Relaxed structures: TaNbC2

In TaNbC2, every Nb atom was replaced by Ti, Zr or Hf. Each began in the structure of TaNbC2, and the atoms and the lattice relaxed within its symmetry.

TaNbC2 (P4/mmm), relaxed in PBE (CP2K):
{"group": "P4/mmm", "cell": {"a": 3.159, "c": 4.467}, "sites": [["C", "1b", 0, 0, 0.5], ["C", "1c", 0.5, 0.5, 0], ["Nb", "1a", 0, 0, 0], ["Ta", "1d", 0.5, 0.5, 0.5]]}

TaZrC2 (P4/mmm), relaxed in WC (Quantum ESPRESSO):
{"group": "P4/mmm", "cell": {"a": 3.223, "c": 4.545}, "sites": [["C", "1b", 0, 0, 0.5], ["C", "1c", 0.5, 0.5, 0], ["Ta", "1d", 0.5, 0.5, 0.5], ["Zr", "1a", 0, 0, 0]]}

TaHfC2 (P4/mmm), held on the lattice of TaNbC2, relaxed in WC (Quantum ESPRESSO):
{"group": "P4/mmm", "cell": {"a": 3.15, "c": 4.454}, "sites": [["C", "1b", 0, 0, 0.5], ["C", "1c", 0.5, 0.5, 0], ["Hf", "1a", 0, 0, 0], ["Ta", "1d", 0.5, 0.5, 0.5]]}

TaHfC2 (P4/mmm), held on the lattice of TaNbC2, relaxed in r2SCAN (our DFT code):
{"group": "P4/mmm", "cell": {"a": 3.162, "c": 4.47}, "sites": [["C", "1b", 0, 0, 0.5], ["C", "1c", 0.5, 0.5, 0], ["Hf", "1a", 0, 0, 0], ["Ta", "1d", 0.5, 0.5, 0.5]]}

TaHfC2 (P4/mmm), held on the lattice of TaNbC2, relaxed in PBE (CP2K):
{"group": "P4/mmm", "cell": {"a": 3.159, "c": 4.467}, "sites": [["C", "1b", 0, 0, 0.5], ["C", "1c", 0.5, 0.5, 0], ["Hf", "1a", 0, 0, 0], ["Ta", "1d", 0.5, 0.5, 0.5]]}
